Tetragonal ScPd5Zn4 from first principles

The starting structure is a calculated one from the Alexandria database (agm003645082).

How was it computed?
Structure relaxed by r2SCAN in our DFT code. Relaxed separately: PBEsol (our DFT code) and the machine-learned potential PET-OMAD-S.

Computing times, on virtual CPUs of a shared AMD EPYC server
Method | k-points | One run
r2SCAN (our DFT code) | 10×10×2 | 57 s on 1 CPU
r2SCAN (VASP) | 10×10×2 | not given
PBEsol (our DFT code) | 10×10×2 | 38 s on 1 CPU
HSE06 (our DFT code) | 10×10×2 | 43 s on 6 CPUs
PET-OMAD-S | n/a | under 1 s on 1 CPU
One run is the wall time to compute the 10-atom cell from scratch, at fixed geometry with those k-points, plus any analysis of its bands, orbitals and charges, which differs between methods.

The density of states is a broadened average over interpolated bands, and can be 20% or more from the value at the Fermi level itself.

Where are the atoms?
Tetragonal, P4/mmm (No. 123), with a = 3.189 Å, c = 14.460 Å
Sc 1a (0, 0, 0)
Zn 2g (0, 0, 0.2102), 2g (0, 0, 0.4024)
Pd 1d (1/2, 1/2, 1/2), 2h (1/2, 1/2, 0.1091), 2h (1/2, 1/2, 0.3045)

What is known of its stability?
At 0 K, PET-OMAD-S finds almost no stiffness against one strain.

What does the calculation predict?
Formation energy (eV/atom): r2SCAN gives −0.650, PBEsol gives −0.629, PET-OMAD-S gives −0.640
Volume per atom (Å³): r2SCAN gives 14.71, PBEsol gives 14.43, PET-OMAD-S gives 14.43
Bulk modulus (GPa): PBEsol gives 154
Density of states at E_F (states/eV per atom): r2SCAN gives 0.32, PBEsol gives 0.33
Highest phonon at Γ (cm⁻¹): PBEsol gives 263, PET-OMAD-S gives 257

It has no band gap in r2SCAN. It has none in HSE06 either.